SnGe4S5 (Cm)

This crystal was built from SnGe4Te5 (Cm; itself made from GeTe by substitution) by replacing Te by S.

How was it computed?
Structure relaxed by PBEsol in the program GPAW. Relaxed separately: the machine-learned potential MACE-MPA-0.

Computing times, on virtual CPUs of a shared Intel Xeon server
Method | k-points | One run
PBEsol (GPAW) | 5×5×9 | 3.7 min on 8 CPUs
TPSS (VASP) | 5×5×9 | not given
MACE-MPA-0 | n/a | under 1 s on 1 CPU
One run is the wall time to compute the 10-atom cell from scratch, at fixed geometry with those k-points, plus any analysis of its bands, orbitals and charges, which differs between methods.

The formation energy's elemental references include the S8 molecule.

Where are the atoms?
data_SnGe4S5
_symmetry_space_group_name_H-M 'Cm'
_symmetry_Int_Tables_number 8
_cell_length_a 6.624
_cell_length_b 19.15
_cell_length_c 3.873
_cell_angle_alpha 90
_cell_angle_beta 124.34
_cell_angle_gamma 90
loop_
_atom_site_label
_atom_site_fract_x
_atom_site_fract_y
_atom_site_fract_z
Ge1 0.1977 0.2027 0.9952
Ge2 0.1922 0.3978 0.9878
Sn1 0.2021 0 0.0133
S1 0.2273 0.3014 0.5693
S2 0.2306 0.1076 0.5667
S3 0.7072 0 0.5637

Sn has 6 S at 2.71 to 2.90 Å; Ge has 6 S at 2.53 to 2.95 Å.

What does the calculation predict?
Method | Formation energy (eV/atom) | Volume per atom (Å³) | Bulk modulus (GPa)
PBEsol | −0.321 | 20.28 | n/a
MACE-MPA-0 | −0.246 | 22.15 | 38

What is known of its stability?
At 0 K, MACE-MPA-0 finds no imaginary vibration in a supercell of 40 atoms.